V3NbC4 (P4/mmm)

This crystal was derived from Ta3NbC4 (P4/mmm; itself made from TaC by substitution) by replacing Ta by V.

We optimised the atoms and lattice with plane-wave PBE in GPAW, keeping the symmetry. For comparison we relaxed it with the machine-learned potential MACE-MPA-0.

Computing times, on virtual CPUs of a shared server
Method | k-points | One run
PBE (GPAW) | 12×12×5 | 2.1 min on 2 CPUs
MACE-MPA-0 | n/a | under 1 s on 1 CPU
One run is the wall time to compute the 8-atom cell from scratch, at fixed geometry with those k-points, plus any analysis of its bands, orbitals and charges, which differs between methods.

The density of states is a broadened average over interpolated bands, and can be 20% or more from the value at the Fermi level itself. The formation energy's elemental references include diamond-cubic C.

The crystal is tetragonal (P4/mmm). Its primitive cell in extended XYZ format, in Å:
8
Lattice="3.023 0 0 0 3.023 0 0 0 8.4865" pbc="T T T"
C 0 0 4.243
C 1.511 1.511 6.296
C 0 0 0
C 1.511 1.511 2.191
Nb 1.511 1.511 0
V 0 0 2.215
V 1.511 1.511 4.243
V 0 0 6.272

At 0 K, MACE-MPA-0 finds no imaginary vibration in a supercell of 32 atoms.

Property | PBE | MACE-MPA-0
Formation energy (eV/atom) | −0.459 | −0.414
Volume per atom (Å³) | 9.69 | 9.68
Bulk modulus (GPa) | n/a | 311
Density of states at E_F (states/eV per atom) | 0.56 | n/a

It has no band gap in PBE, and the states at the Fermi level are mainly V d.